Relaxed structures: RbCsSc2Se4

In RbCsSc2Se4, every Sc atom was replaced by Y or In. Each began in the structure of RbCsSc2Se4, and the atoms and the lattice relaxed within its symmetry.

RbCsSc2Se4 (P-6m2), relaxed in r2SCAN+D3(BJ)+SOC (our DFT code):
{"group": "P-6m2", "cell": {"a": 4.0, "c": 16.055}, "sites": [["Cs", "1b", 0, 0, 0.5], ["Rb", "1e", "2/3", "1/3", 0], ["Sc", "2h", "1/3", "2/3", 0.2437], ["Se", "2g", 0, 0, 0.1521], ["Se", "2i", "2/3", "1/3", 0.3352]]}

RbCsSc2Se4 (P-6m2), relaxed in TM (VASP):
{"group": "P-6m2", "cell": {"a": 3.996, "c": 16.086}, "sites": [["Cs", "1b", 0, 0, 0.5], ["Rb", "1e", "2/3", "1/3", 0], ["Sc", "2h", "1/3", "2/3", 0.2438], ["Se", "2g", 0, 0, 0.152], ["Se", "2i", "2/3", "1/3", 0.3357]]}

RbCsY2Se4 (P-6m2), relaxed in r2SCAN+D3(BJ)+SOC (our DFT code):
{"group": "P-6m2", "cell": {"a": 4.203, "c": 16.212}, "sites": [["Cs", "1b", 0, 0, 0.5], ["Rb", "1e", "2/3", "1/3", 0], ["Se", "2g", 0, 0, 0.1473], ["Se", "2i", "2/3", "1/3", 0.3396], ["Y", "2h", "1/3", "2/3", 0.2435]]}

RbCsY2Se4 (P-6m2), relaxed in TM (VASP):
{"group": "P-6m2", "cell": {"a": 4.189, "c": 16.24}, "sites": [["Cs", "1b", 0, 0, 0.5], ["Rb", "1e", "2/3", "1/3", 0], ["Se", "2g", 0, 0, 0.1473], ["Se", "2i", "2/3", "1/3", 0.34], ["Y", "2h", "1/3", "2/3", 0.2437]]}

RbCsIn2Se4 (P-6m2), relaxed in PBEsol (VASP):
{"group": "P-6m2", "cell": {"a": 4.091, "c": 16.003}, "sites": [["Cs", "1b", 0, 0, 0.5], ["In", "2h", "1/3", "2/3", 0.2446], ["Rb", "1e", "2/3", "1/3", 0], ["Se", "2g", 0, 0, 0.1517], ["Se", "2i", "2/3", "1/3", 0.3373]]}

RbCsIn2Se4 (P-6m2), relaxed in r2SCAN+D3(BJ)+SOC (our DFT code):
{"group": "P-6m2", "cell": {"a": 4.087, "c": 16.127}, "sites": [["Cs", "1b", 0, 0, 0.5], ["In", "2h", "1/3", "2/3", 0.2438], ["Rb", "1e", "2/3", "1/3", 0], ["Se", "2g", 0, 0, 0.1512], ["Se", "2i", "2/3", "1/3", 0.3362]]}

RbCsIn2Se4 (P-6m2), relaxed in TM (VASP):
{"group": "P-6m2", "cell": {"a": 4.074, "c": 16.182}, "sites": [["Cs", "1b", 0, 0, 0.5], ["In", "2h", "1/3", "2/3", 0.2442], ["Rb", "1e", "2/3", "1/3", 0], ["Se", "2g", 0, 0, 0.1516], ["Se", "2i", "2/3", "1/3", 0.3366]]}

RbCsIn2Se4 (P-6m2), held on the lattice of RbCsSc2Se4, relaxed in r2SCAN (our DFT code):
{"group": "P-6m2", "cell": {"a": 4.03, "c": 16.146}, "sites": [["Cs", "1b", 0, 0, 0.5], ["In", "2h", "1/3", "2/3", 0.2438], ["Rb", "1e", "2/3", "1/3", 0], ["Se", "2g", 0, 0, 0.1505], ["Se", "2i", "2/3", "1/3", 0.337]]}

RbCsIn2Se4 (P-6m2), held on the lattice of RbCsSc2Se4, relaxed in PBEsol (VASP):
{"group": "P-6m2", "cell": {"a": 3.983, "c": 15.931}, "sites": [["Cs", "1b", 0, 0, 0.5], ["In", "2h", "1/3", "2/3", 0.2444], ["Rb", "1e", "2/3", "1/3", 0], ["Se", "2g", 0, 0, 0.1498], ["Se", "2i", "2/3", "1/3", 0.3389]]}

RbCsIn2Se4 (P-6m2), held on the lattice of RbCsSc2Se4, relaxed in r2SCAN+D3(BJ)+SOC (our DFT code):
{"group": "P-6m2", "cell": {"a": 4.0, "c": 16.055}, "sites": [["Cs", "1b", 0, 0, 0.5], ["In", "2h", "1/3", "2/3", 0.2437], ["Rb", "1e", "2/3", "1/3", 0], ["Se", "2g", 0, 0, 0.1498], ["Se", "2i", "2/3", "1/3", 0.3375]]}

RbCsIn2Se4 (P-6m2), held on the lattice of RbCsSc2Se4, relaxed in TM (VASP):
{"group": "P-6m2", "cell": {"a": 3.996, "c": 16.09}, "sites": [["Cs", "1b", 0, 0, 0.5], ["In", "2h", "1/3", "2/3", 0.2438], ["Rb", "1e", "2/3", "1/3", 0], ["Se", "2g", 0, 0, 0.1499], ["Se", "2i", "2/3", "1/3", 0.3377]]}
